Computed properties of HfNbV2S8 (P2/m)

This crystal was derived from HfNbV2O8 (P2/m; itself made from VO2 by substitution) by replacing O by S.

VASP relaxed the cell in LDA, with PBE PAW potentials (S, V_sv, Nb_sv, Hf_pv), a 520 eV cutoff, Gaussian smearing of 0.1 eV.

Computing times, on virtual CPUs of a shared server
Method | k-points | Work | Runs | Total CPU time
LDA (VASP) | 6×9×3 or 7×10×4 | 3 cells of 12 atoms, relaxed | 50 | 12 h
SCAN (VASP) | 6×9×3 or 7×10×4 | 3 cells of 12 atoms, fixed geometry | 14 | 3.3 h
This crystal was computed as one of a series. A total includes any relaxation, mostly from another method's geometry, and further runs for band edges, spin states, other properties or references, whose cells and meshes can differ.

The density of states is a broadened average over interpolated bands, and can be 20% or more from the value at the Fermi level itself. The formation energy's elemental references include the S8 molecule. A review of the runs doubts the density of states from LDA (VASP), as the average over energy may be far from the value at the Fermi level itself, and can even change the other way.

Method | Formation energy (eV/atom) | Volume per atom (Å³) | Density of states within 0.4 eV of E_F (states/eV per atom)
LDA | −1.111 | 17.43 | 0.62

It has no band gap in LDA, and the states at the Fermi level are mainly V d.

The crystal is monoclinic (P2/m). Its primitive cell in POSCAR format:
HfNbV2S8
1.0
0 6.0667 0.0141
3.259 0 0
0 0.0353 -10.5787
S V Nb Hf
8 2 1 1
Direct
0.3258 0 0.8654
0.6742 0 0.1346
0.8514 0.5 0.8829
0.1486 0.5 0.1171
0.3386 0 0.3557
0.6614 0 0.6443
0.8612 0.5 0.3781
0.1388 0.5 0.6219
0.0008 0 0.7532
0.9992 0 0.2468
0.5 0.5 0
0.5 0.5 0.5